Relaxed structures: Sc2RuIn

In Sc2RuIn at 1.5 GPa, every In atom was replaced by Mg, Al or Ga. Each began in the structure of Sc2RuIn, and the atoms and the lattice relaxed at 1.5 GPa within its symmetry.

Sc2RuIn (P4/mmm), at 1.5 GPa, relaxed in AM05 (VASP):
{"group": "P4/mmm", "cell": {"a": 3.253, "c": 7.023}, "sites": [["In", "1d", 0.5, 0.5, 0.5], ["Ru", "1c", 0.5, 0.5, 0], ["Sc", "2g", 0, 0, 0.2126]]}

Sc2RuIn (P4/mmm), at 1.5 GPa, relaxed in MS-B86bl (VASP):
{"group": "P4/mmm", "cell": {"a": 3.293, "c": 7.122}, "sites": [["In", "1d", 0.5, 0.5, 0.5], ["Ru", "1c", 0.5, 0.5, 0], ["Sc", "2g", 0, 0, 0.2128]]}

Sc2RuIn (P4/mmm), at 1.5 GPa, relaxed in SCAN (VASP):
{"group": "P4/mmm", "cell": {"a": 3.27, "c": 7.077}, "sites": [["In", "1d", 0.5, 0.5, 0.5], ["Ru", "1c", 0.5, 0.5, 0], ["Sc", "2g", 0, 0, 0.213]]}

Sc2RuMg (P4/mmm), at 1.5 GPa, relaxed in r2SCAN (our DFT code):
{"group": "P4/mmm", "cell": {"a": 3.242, "c": 7.524}, "sites": [["Mg", "1d", 0.5, 0.5, 0.5], ["Ru", "1c", 0.5, 0.5, 0], ["Sc", "2g", 0, 0, 0.2003]]}

Sc2RuMg (P4/mmm), at 1.5 GPa, relaxed in PBEsol (our DFT code):
{"group": "P4/mmm", "cell": {"a": 3.205, "c": 7.506}, "sites": [["Mg", "1d", 0.5, 0.5, 0.5], ["Ru", "1c", 0.5, 0.5, 0], ["Sc", "2g", 0, 0, 0.2001]]}

Sc2RuMg (P4/mmm), at 1.5 GPa, relaxed in AM05 (VASP):
{"group": "P4/mmm", "cell": {"a": 3.205, "c": 7.527}, "sites": [["Mg", "1d", 0.5, 0.5, 0.5], ["Ru", "1c", 0.5, 0.5, 0], ["Sc", "2g", 0, 0, 0.1999]]}

Sc2RuMg (P4/mmm), at 1.5 GPa, relaxed in MS-B86bl (VASP):
{"group": "P4/mmm", "cell": {"a": 3.253, "c": 7.623}, "sites": [["Mg", "1d", 0.5, 0.5, 0.5], ["Ru", "1c", 0.5, 0.5, 0], ["Sc", "2g", 0, 0, 0.2]]}

Sc2RuMg (P4/mmm), at 1.5 GPa, relaxed in SCAN (VASP):
{"group": "P4/mmm", "cell": {"a": 3.243, "c": 7.45}, "sites": [["Mg", "1d", 0.5, 0.5, 0.5], ["Ru", "1c", 0.5, 0.5, 0], ["Sc", "2g", 0, 0, 0.2017]]}

Sc2RuMg (P4/mmm), at 1.5 GPa, relaxed in HSE06 (our DFT code):
{"group": "P4/mmm", "cell": {"a": 3.233, "c": 7.573}, "sites": [["Mg", "1d", 0.5, 0.5, 0.5], ["Ru", "1c", 0.5, 0.5, 0], ["Sc", "2g", 0, 0, 0.1985]]}

Sc2RuAl (P4/mmm), at 1.5 GPa, relaxed in r2SCAN (our DFT code):
{"group": "P4/mmm", "cell": {"a": 3.288, "c": 6.528}, "sites": [["Al", "1d", 0.5, 0.5, 0.5], ["Ru", "1c", 0.5, 0.5, 0], ["Sc", "2g", 0, 0, 0.2283]]}

Sc2RuAl (P4/mmm), at 1.5 GPa, relaxed in PBEsol (our DFT code):
{"group": "P4/mmm", "cell": {"a": 3.258, "c": 6.486}, "sites": [["Al", "1d", 0.5, 0.5, 0.5], ["Ru", "1c", 0.5, 0.5, 0], ["Sc", "2g", 0, 0, 0.2282]]}

Sc2RuAl (P4/mmm), at 1.5 GPa, relaxed in AM05 (VASP):
{"group": "P4/mmm", "cell": {"a": 3.259, "c": 6.488}, "sites": [["Al", "1d", 0.5, 0.5, 0.5], ["Ru", "1c", 0.5, 0.5, 0], ["Sc", "2g", 0, 0, 0.2283]]}

Sc2RuAl (P4/mmm), at 1.5 GPa, relaxed in MS-B86bl (VASP):
{"group": "P4/mmm", "cell": {"a": 3.294, "c": 6.601}, "sites": [["Al", "1d", 0.5, 0.5, 0.5], ["Ru", "1c", 0.5, 0.5, 0], ["Sc", "2g", 0, 0, 0.2289]]}

Sc2RuAl (P4/mmm), at 1.5 GPa, relaxed in SCAN (VASP):
{"group": "P4/mmm", "cell": {"a": 3.274, "c": 6.55}, "sites": [["Al", "1d", 0.5, 0.5, 0.5], ["Ru", "1c", 0.5, 0.5, 0], ["Sc", "2g", 0, 0, 0.2276]]}

Sc2RuAl (P4/mmm), at 1.5 GPa, relaxed in HSE06 (our DFT code):
{"group": "P4/mmm", "cell": {"a": 3.291, "c": 6.513}, "sites": [["Al", "1d", 0.5, 0.5, 0.5], ["Ru", "1c", 0.5, 0.5, 0], ["Sc", "2g", 0, 0, 0.2267]]}

Sc2RuGa (P4/mmm), at 1.5 GPa, relaxed in r2SCAN (our DFT code):
{"group": "P4/mmm", "cell": {"a": 3.282, "c": 6.424}, "sites": [["Ga", "1d", 0.5, 0.5, 0.5], ["Ru", "1c", 0.5, 0.5, 0], ["Sc", "2g", 0, 0, 0.2334]]}

Sc2RuGa (P4/mmm), at 1.5 GPa, relaxed in PBEsol (our DFT code):
{"group": "P4/mmm", "cell": {"a": 3.251, "c": 6.381}, "sites": [["Ga", "1d", 0.5, 0.5, 0.5], ["Ru", "1c", 0.5, 0.5, 0], ["Sc", "2g", 0, 0, 0.2336]]}

Sc2RuGa (P4/mmm), at 1.5 GPa, relaxed in AM05 (VASP):
{"group": "P4/mmm", "cell": {"a": 3.253, "c": 6.377}, "sites": [["Ga", "1d", 0.5, 0.5, 0.5], ["Ru", "1c", 0.5, 0.5, 0], ["Sc", "2g", 0, 0, 0.2336]]}

Sc2RuGa (P4/mmm), at 1.5 GPa, relaxed in MS-B86bl (VASP):
{"group": "P4/mmm", "cell": {"a": 3.292, "c": 6.497}, "sites": [["Ga", "1d", 0.5, 0.5, 0.5], ["Ru", "1c", 0.5, 0.5, 0], ["Sc", "2g", 0, 0, 0.2336]]}

Sc2RuGa (P4/mmm), at 1.5 GPa, relaxed in SCAN (VASP):
{"group": "P4/mmm", "cell": {"a": 3.269, "c": 6.472}, "sites": [["Ga", "1d", 0.5, 0.5, 0.5], ["Ru", "1c", 0.5, 0.5, 0], ["Sc", "2g", 0, 0, 0.2327]]}

Sc2RuGa (P4/mmm), at 1.5 GPa, relaxed in HSE06 (our DFT code):
{"group": "P4/mmm", "cell": {"a": 3.288, "c": 6.413}, "sites": [["Ga", "1d", 0.5, 0.5, 0.5], ["Ru", "1c", 0.5, 0.5, 0], ["Sc", "2g", 0, 0, 0.2316]]}
